Relaxed structures: LiSb

One point defect at a time was put into LiSb: Sb-on-Li antisite; H interstitial. The perfect cell has 32 atoms. Its lattice was held, and the atoms relaxed.

LiSb (P4/mmm), relaxed in LDA (SIESTA):
{"group": "P4/mmm", "cell": {"a": 3.144, "c": 4.199}, "sites": [["Li", "1d", 0.5, 0.5, 0.5], ["Sb", "1a", 0, 0, 0]]}

A neutral Sb-on-Li antisite in LiSb (P4/mmm), 32-atom cell, relaxed in LDA (SIESTA):
{"group": "I4/mmm", "cell": {"a": 8.893, "c": 16.798}, "sites": [["Li", "2b", 0, 0, 0.5], ["Li", "4c", 0, 0.5, 0], ["Li", "4d", 0, 0.5, 0.25], ["Li", "4e", 0, 0, 0.2489], ["Li", "8f", 0.25, 0.25, 0.25], ["Li", "8h", 0.2457, 0.2457, 0.5], ["Sb", "2a", 0, 0, 0], ["Sb", "16n", 0, 0.2493, 0.3742], ["Sb", "16n", 0, 0.257, 0.1298]]}

A neutral H interstitial in LiSb (P4/mmm), 32-atom cell, relaxed in r2SCAN (VASP):
{"group": "I4/mmm", "cell": {"a": 8.944, "c": 17.291}, "sites": [["H", "2b", 0, 0, 0.5], ["Li", "8i", 0, 0.2465, 0], ["Li", "8j", 0, 0.2612, 0.5], ["Li", "16n", 0, 0.2553, 0.249], ["Sb", "4e", 0, 0, 0.1274], ["Sb", "4e", 0, 0, 0.3765], ["Sb", "8g", 0, 0.5, 0.1246], ["Sb", "16m", 0.2497, 0.2497, 0.3751]]}

A neutral H interstitial in LiSb (P4/mmm), 32-atom cell, relaxed in PBEsol (VASP):
{"group": "I4/mmm", "cell": {"a": 8.906, "c": 16.966}, "sites": [["H", "2b", 0, 0, 0.5], ["Li", "8i", 0, 0.2477, 0], ["Li", "8j", 0, 0.2591, 0.5], ["Li", "16n", 0, 0.2549, 0.2492], ["Sb", "4e", 0, 0, 0.1275], ["Sb", "4e", 0, 0, 0.3743], ["Sb", "8g", 0, 0.5, 0.1246], ["Sb", "16m", 0.2498, 0.2498, 0.375]]}

A neutral H interstitial in LiSb (P4/mmm), 32-atom cell, relaxed in LDA (SIESTA):
{"group": "I4/mmm", "cell": {"a": 8.893, "c": 16.798}, "sites": [["H", "2b", 0, 0, 0.5], ["Li", "8i", 0, 0.2472, 0], ["Li", "8j", 0, 0.2612, 0.5], ["Li", "16n", 0, 0.2549, 0.2493], ["Sb", "4e", 0, 0, 0.1277], ["Sb", "4e", 0, 0, 0.374], ["Sb", "8g", 0, 0.5, 0.1247], ["Sb", "16m", 0.2499, 0.2499, 0.3751]]}
